Relaxed structures: Ge3SiO8

The Si and Ge atoms of Ge3SiO8 were arranged in different patterns on the sites that they share. All patterns used one cell of 24 atoms with 8 of these sites, and the atoms and the lattice relaxed.

Ge3SiO8 (Immm), relaxed in r2SCAN+rVV10 (VASP):
{"group": "Immm", "cell": {"a": 5.673, "b": 6.154, "c": 6.165}, "sites": [["Ge", "2b", 0, 0.5, 0.5], ["Ge", "4f", 0.25, 0, 0.5], ["O", "4g", 0, 0.2993, 0], ["O", "4h", 0, 0.1971, 0.5], ["O", "8m", 0.2375, 0, 0.1897], ["Si", "2a", 0, 0, 0]]}

Ge3SiO8 (Cmmm), relaxed in r2SCAN+rVV10 (VASP):
{"group": "Cmmm", "cell": {"a": 6.147, "b": 6.163, "c": 5.675}, "sites": [["Ge", "2c", 0, 0.5, 0.5], ["Ge", "4k", 0, 0, 0.2455], ["O", "4g", 0.2042, 0, 0], ["O", "4h", 0.1942, 0, 0.5], ["O", "8n", 0, 0.3101, 0.2378], ["Si", "2b", 0, 0.5, 0]]}

Ge3SiO8 (Pmm2), relaxed in r2SCAN (VASP):
{"group": "Pmm2", "cell": {"a": 6.159, "b": 6.165, "c": 5.657}, "sites": [["Ge", "1a", 0, 0, 0.2477], ["Ge", "1a", 0, 0, 0.7517], ["Ge", "1b", 0, 0.5, 0.5022], ["Ge", "1b", 0, 0.5, 0.9978], ["Ge", "1c", 0.5, 0, 0.5021], ["Ge", "1d", 0.5, 0.5, 0.2482], ["O", "2e", 0.1955, 0, 0.4996], ["O", "2e", 0.202, 0, 0.9998], ["O", "2f", 0.3094, 0.5, 0.9883], ["O", "2f", 0.3119, 0.5, 0.5122], ["O", "2g", 0, 0.3036, 0.75], ["O", "2g", 0, 0.3064, 0.2498], ["O", "2h", 0.5, 0.1902, 0.2386], ["O", "2h", 0.5, 0.1954, 0.7614], ["Si", "1c", 0.5, 0, 0.9982], ["Si", "1d", 0.5, 0.5, 0.7529]]}

Ge3SiO8 (Pmm2), relaxed in PBE (VASP):
{"group": "Pmm2", "cell": {"a": 6.253, "b": 6.259, "c": 5.71}, "sites": [["Ge", "1a", 0, 0, 0.2477], ["Ge", "1a", 0, 0, 0.7517], ["Ge", "1b", 0, 0.5, 0.5023], ["Ge", "1b", 0, 0.5, 0.9977], ["Ge", "1c", 0.5, 0, 0.5021], ["Ge", "1d", 0.5, 0.5, 0.248], ["O", "2e", 0.1945, 0, 0.4996], ["O", "2e", 0.2011, 0, 0.9998], ["O", "2f", 0.3107, 0.5, 0.9876], ["O", "2f", 0.3133, 0.5, 0.513], ["O", "2g", 0, 0.3045, 0.75], ["O", "2g", 0, 0.3075, 0.2499], ["O", "2h", 0.5, 0.1889, 0.2379], ["O", "2h", 0.5, 0.1941, 0.762], ["Si", "1c", 0.5, 0, 0.9981], ["Si", "1d", 0.5, 0.5, 0.7529]]}

Ge3SiO8 (Pmm2), relaxed in r2SCAN+rVV10 (VASP):
{"group": "Pmm2", "cell": {"a": 6.158, "b": 6.165, "c": 5.674}, "sites": [["Ge", "1a", 0, 0, 0.2475], ["Ge", "1a", 0, 0, 0.7519], ["Ge", "1b", 0, 0.5, 0.5022], ["Ge", "1b", 0, 0.5, 0.9978], ["Ge", "1c", 0.5, 0, 0.5022], ["Ge", "1d", 0.5, 0.5, 0.2481], ["O", "2e", 0.1958, 0, 0.4995], ["O", "2e", 0.203, 0, 0.9998], ["O", "2f", 0.3094, 0.5, 0.9876], ["O", "2f", 0.3119, 0.5, 0.5128], ["O", "2g", 0, 0.3032, 0.75], ["O", "2g", 0, 0.3061, 0.2498], ["O", "2h", 0.5, 0.1903, 0.2381], ["O", "2h", 0.5, 0.1958, 0.7619], ["Si", "1c", 0.5, 0, 0.9981], ["Si", "1d", 0.5, 0.5, 0.753]]}

Ge3SiO8 (Pmmm), relaxed in r2SCAN+rVV10 (VASP):
{"group": "Pmmm", "cell": {"a": 2.837, "b": 6.147, "c": 6.181}, "sites": [["Ge", "1b", 0.5, 0, 0], ["Ge", "1c", 0, 0, 0.5], ["Ge", "1h", 0.5, 0.5, 0.5], ["O", "2m", 0, 0.2036, 0], ["O", "2n", 0, 0.3049, 0.5], ["O", "2s", 0.5, 0, 0.3041], ["O", "2t", 0.5, 0.5, 0.1849], ["Si", "1e", 0, 0.5, 0]]}
